Relaxed structures: Ag2CdZn3Ga2S8

In Ag2CdZn3Ga2S8, one S atom in 16 (site 2 of 8) was replaced by Cl or Te. All runs used one cell of 32 atoms, in which the atoms and the lattice relaxed.

Ag2CdZn3Ga2S8 (P1), relaxed in r2SCAN+D3(BJ)-ATM:
32
Lattice="6.394 -6.6409 -0.0049 6.4047 6.6667 0.003 6.3953 -0.0099 7.8844" pbc="T T T"
S 2.544 0.079 0.001
S 8.944 0.092 0
S 8.901 -3.295 1.873
S 8.907 3.359 1.877
Cd 6.376 -3.33 2.006
Zn 3.166 -1.066 1.971
Zn 9.565 -1.053 1.97
Cd 6.381 3.324 2.01
S 5.491 -0.969 2.102
S 11.891 -0.956 2.101
Ag 9.557 -4.526 4.014
S 8.629 -0.238 3.965
S 15.028 -0.225 3.964
Ga 6.341 -0.089 4.006
Ga 12.741 -0.076 4.005
Ag 9.563 2.128 4.018
S 5.694 2.081 4.089
S 12.093 2.094 4.088
S 11.891 -1.181 5.8
S 11.897 5.473 5.804
Zn 12.763 -3.332 5.931
Zn 9.551 -1.118 5.933
Zn 15.95 -1.105 5.932
Zn 12.769 3.322 5.935
S 8.694 -3.292 6.061
S 8.7 3.362 6.065
S 11.835 -4.322 7.785
Ag 6.439 -0.026 7.839
Ag 12.838 -0.013 7.838
S 11.84 2.331 7.789
Ga 9.572 2.278 7.866
Ga 15.971 2.291 7.865

Cl substituting for S (site 2 of 8) in Ag2CdZn3Ga2S8 (P1), 1 in 16, spin-polarized, relaxed in HSE06:
32
Lattice="6.4944 -6.8482 0.1145 6.4451 6.8175 -0.0166 6.5271 -0.1202 7.9855" pbc="T T T"
Ag 0.052 -0.02 0.016
Ga 3.204 2.343 0.008
S 2.6 0.106 0.072
S 9.02 -0.111 0.205
S 9.011 3.414 1.824
Zn 3.246 -1.17 2.04
Cd 6.497 3.348 2.041
Cd 6.514 -3.456 2.142
S 9.054 -3.492 2.061
Zn 9.721 -1.232 2.139
S 5.602 -1.082 2.206
S 12.079 -1.131 2.256
Ag 9.805 -4.929 4.037
S 8.756 -0.193 4.041
Ag 9.671 2.215 3.963
Ga 6.445 -0.136 4.095
S 12.237 1.988 4.146
S 5.809 2.063 4.143
S 15.21 -0.386 4.18
Ga 12.912 -0.209 4.159
Cl 8.625 -3.136 5.904
S 12.008 5.577 5.887
S 12.062 -1.344 5.957
Zn 9.726 -0.992 6.007
Zn 12.687 3.36 5.954
Zn 12.981 -3.554 6.157
Zn 16.128 -1.302 6.189
S 8.861 3.309 6.163
Ga 16.273 2.019 7.939
S 12.026 2.274 7.89
S 12.163 -4.607 8.034
Ag 13.019 -0.108 8.021

Cl substituting for S (site 2 of 8) in Ag2CdZn3Ga2S8 (P1), 1 in 16, spin-polarized, relaxed in PBEsol:
32
Lattice="6.4136 -6.7556 0.0918 6.3835 6.7428 -0.0162 6.4423 -0.0978 7.8483" pbc="T T T"
Ag 0.058 -0.003 0.01
Ga 3.172 2.307 0.003
S 2.54 0.079 0.068
S 8.889 -0.101 0.169
S 8.916 3.391 1.836
S 8.954 -3.433 2.035
Zn 3.2 -1.14 2.011
Cd 6.423 3.329 2.003
Cd 6.439 -3.386 2.073
Zn 9.609 -1.199 2.079
S 5.526 -1.042 2.13
S 11.934 -1.078 2.16
Ag 9.69 -4.857 3.942
Ag 9.573 2.186 3.908
S 8.676 -0.159 3.959
Ga 6.368 -0.114 4.025
S 15.058 -0.33 4.094
Ga 12.763 -0.174 4.071
S 12.072 2.011 4.054
S 5.713 2.074 4.079
Cl 8.549 -3.126 5.794
Zn 12.548 3.338 5.848
S 11.884 5.528 5.824
S 11.921 -1.302 5.874
Zn 9.616 -0.974 5.898
Zn 12.831 -3.472 6.031
S 8.756 3.291 6.018
Zn 15.951 -1.263 6.058
S 11.909 2.234 7.748
Ga 16.049 2.054 7.788
S 12.004 -4.539 7.864
Ag 12.867 -0.089 7.873

Cl substituting for S (site 2 of 8) in Ag2CdZn3Ga2S8 (P1), 1 in 16, spin-polarized, relaxed in r2SCAN:
32
Lattice="6.4664 -6.8127 0.1245 6.422 6.7864 -0.0226 6.504 -0.1272 7.9355" pbc="T T T"
Ag 0.064 -0.035 0.011
Ga 3.194 2.334 0.008
S 2.589 0.099 0.077
S 8.99 -0.115 0.214
S 8.988 3.404 1.796
Zn 3.236 -1.16 2.028
Cd 6.479 3.326 2.026
S 9.029 -3.474 2.074
Cd 6.491 -3.435 2.135
Zn 9.685 -1.228 2.139
S 5.574 -1.065 2.185
S 12.024 -1.121 2.239
Ag 9.639 2.226 3.928
S 8.73 -0.174 4.018
Ag 9.759 -4.917 4.051
Ga 12.859 -0.215 4.142
Ga 6.422 -0.133 4.075
S 12.184 1.976 4.125
S 5.781 2.059 4.127
S 15.152 -0.396 4.164
Cl 8.581 -3.115 5.847
S 11.954 5.542 5.849
S 12.005 -1.351 5.934
Zn 12.635 3.344 5.911
Zn 9.687 -0.988 5.969
Zn 12.931 -3.536 6.131
S 8.82 3.292 6.12
Zn 16.063 -1.304 6.158
S 11.989 2.25 7.826
Ga 16.215 1.997 7.87
S 12.118 -4.603 7.984
Ag 12.988 -0.113 7.967

Cl substituting for S (site 2 of 8) in Ag2CdZn3Ga2S8 (P1), 1 in 16, spin-polarized, relaxed in r2SCAN+D3(BJ)-ATM:
32
Lattice="6.4435 -6.7846 0.1274 6.3994 6.7586 -0.0229 6.4829 -0.1289 7.8995" pbc="T T T"
Ag 0.068 -0.043 0.009
Ga 3.183 2.325 0.013
S 2.578 0.098 0.081
S 8.958 -0.112 0.219
S 8.96 3.389 1.774
Zn 3.226 -1.156 2.017
Cd 6.46 3.309 2.018
S 9.001 -3.463 2.08
Cd 6.471 -3.418 2.129
Zn 9.651 -1.224 2.137
S 5.556 -1.059 2.171
S 11.981 -1.119 2.227
Ag 9.605 2.228 3.902
S 8.702 -0.165 4.003
Ag 9.721 -4.899 4.06
S 15.098 -0.401 4.148
Ga 12.813 -0.217 4.126
Ga 6.401 -0.131 4.057
S 12.138 1.966 4.106
S 5.758 2.053 4.109
Cl 8.548 -3.101 5.816
S 11.909 5.519 5.824
S 11.96 -1.351 5.912
Zn 9.654 -0.983 5.945
Zn 12.588 3.33 5.885
Zn 12.89 -3.523 6.109
Zn 16.005 -1.299 6.134
S 8.791 3.276 6.092
Ga 16.163 1.985 7.818
S 11.95 2.235 7.792
Ag 12.947 -0.114 7.927
S 12.08 -4.592 7.951

Te substituting for S (site 2 of 8) in Ag2CdZn3Ga2S8 (P1), 1 in 16, relaxed in HSE06:
32
Lattice="6.4987 -6.7694 0.0232 6.5029 6.7893 0.0022 6.5135 -0.0303 8.0102" pbc="T T T"
S 2.579 0.132 0.034
Ga 3.181 2.36 0.006
S 9.104 0.054 0.095
Ga 9.805 2.249 0.109
S 9.016 -3.356 1.926
S 9.067 3.42 1.932
Zn 3.25 -1.1 1.992
Cd 6.523 3.369 2.011
Cd 6.479 -3.4 2.081
Zn 9.746 -1.114 2.069
S 5.61 -1.013 2.16
S 12.105 -1.037 2.181
Ag 9.842 -4.773 3.889
S 15.261 -0.29 4.038
S 8.773 -0.206 4.036
Ga 6.463 -0.105 4.075
Ga 12.964 -0.095 4.074
S 5.866 2.098 4.123
S 12.217 2.068 4.108
Ag 9.652 2.2 4.112
S 12.159 -1.173 5.921
S 12.047 5.598 5.88
Zn 9.799 -0.97 6.048
Zn 12.748 3.359 5.991
Te 8.855 -3.401 6.056
Zn 12.947 -3.407 6.06
Zn 16.177 -1.124 6.072
S 8.829 3.428 6.199
S 11.976 2.369 7.935
S 12.095 -4.452 7.97
Ag 6.547 -0.085 7.973
Ag 13.07 0.035 8.017

Te substituting for S (site 2 of 8) in Ag2CdZn3Ga2S8 (P1), 1 in 16, relaxed in PBEsol:
32
Lattice="6.4306 -6.6946 0.0169 6.4314 6.7111 0.0016 6.4396 -0.0284 7.8766" pbc="T T T"
S 2.52 0.106 0.031
Ga 3.14 2.325 0.007
S 8.975 0.029 0.09
Ga 9.697 2.217 0.107
S 8.927 -3.324 1.928
S 8.979 3.382 1.936
Cd 6.414 -3.351 2.037
Zn 3.217 -1.087 1.953
Zn 9.642 -1.108 2.032
Cd 6.462 3.34 1.963
S 5.547 -0.99 2.085
S 11.971 -1.016 2.104
Ag 9.75 -4.744 3.818
S 15.118 -0.272 3.963
S 8.701 -0.178 3.964
Ga 6.393 -0.099 4.008
Ga 12.823 -0.086 4.001
S 12.049 2.062 4.036
S 5.776 2.094 4.052
Ag 9.55 2.169 4.056
S 11.907 5.536 5.817
Te 8.751 -3.358 5.924
S 12.025 -1.158 5.852
Zn 9.697 -0.956 5.944
Zn 12.602 3.328 5.891
Zn 12.803 -3.362 5.954
Zn 15.999 -1.114 5.968
S 8.722 3.392 6.064
S 11.983 -4.435 7.825
Ag 6.48 -0.084 7.836
S 11.859 2.304 7.795
Ag 12.936 0.035 7.877

Te substituting for S (site 2 of 8) in Ag2CdZn3Ga2S8 (P1), 1 in 16, relaxed in r2SCAN:
32
Lattice="6.4775 -6.731 0.0249 6.4861 6.7551 0.0015 6.4951 -0.0295 7.9676" pbc="T T T"
S 2.569 0.124 0.034
Ga 3.169 2.35 0.007
S 9.078 0.047 0.098
Ga 9.783 2.24 0.106
S 8.993 -3.332 1.93
S 9.056 3.409 1.93
Zn 3.242 -1.088 1.981
Cd 6.515 3.355 1.993
Cd 6.458 -3.374 2.071
Zn 9.718 -1.106 2.063
S 5.585 -0.989 2.139
S 12.06 -1.019 2.164
Ag 9.83 -4.769 3.86
S 15.215 -0.294 4.019
S 8.752 -0.2 4.015
Ga 6.444 -0.1 4.056
Ga 12.921 -0.09 4.056
S 5.853 2.099 4.11
S 12.17 2.065 4.093
Ag 9.623 2.195 4.104
S 12.112 -1.165 5.9
S 12.001 5.566 5.851
Te 8.822 -3.384 6.013
Zn 12.907 -3.378 6.034
Zn 16.126 -1.114 6.042
Zn 9.767 -0.965 6.015
Zn 12.711 3.347 5.958
S 8.792 3.419 6.166
S 12.067 -4.437 7.92
Ag 6.539 -0.103 7.923
S 11.941 2.354 7.883
Ag 13.049 0.038 7.969

Te substituting for S (site 2 of 8) in Ag2CdZn3Ga2S8 (P1), 1 in 16, relaxed in r2SCAN+D3(BJ)-ATM:
32
Lattice="6.4539 -6.7016 0.0245 6.4634 6.7264 0.0013 6.4717 -0.0289 7.9346" pbc="T T T"
S 2.557 0.122 0.034
Ga 3.157 2.34 0.009
S 9.045 0.045 0.099
Ga 9.749 2.231 0.105
S 8.96 -3.318 1.928
S 9.028 3.396 1.924
Zn 3.231 -1.081 1.971
Cd 6.497 3.341 1.982
Cd 6.434 -3.357 2.062
Zn 9.683 -1.101 2.056
S 5.565 -0.98 2.125
S 12.016 -1.013 2.151
Ag 9.798 -4.756 3.842
S 15.161 -0.294 4.002
S 8.722 -0.196 3.998
Ga 6.422 -0.098 4.039
Ga 12.875 -0.088 4.038
S 5.833 2.095 4.092
S 12.122 2.06 4.075
Ag 9.586 2.188 4.091
S 11.956 5.544 5.827
S 12.068 -1.158 5.878
Zn 12.665 3.334 5.933
Te 8.789 -3.37 5.984
Zn 12.861 -3.36 6.01
Zn 16.067 -1.106 6.018
Zn 9.733 -0.959 5.99
S 8.759 3.407 6.14
S 12.026 -4.422 7.886
Ag 6.517 -0.109 7.889
Ag 13.006 0.038 7.934
S 11.899 2.342 7.85
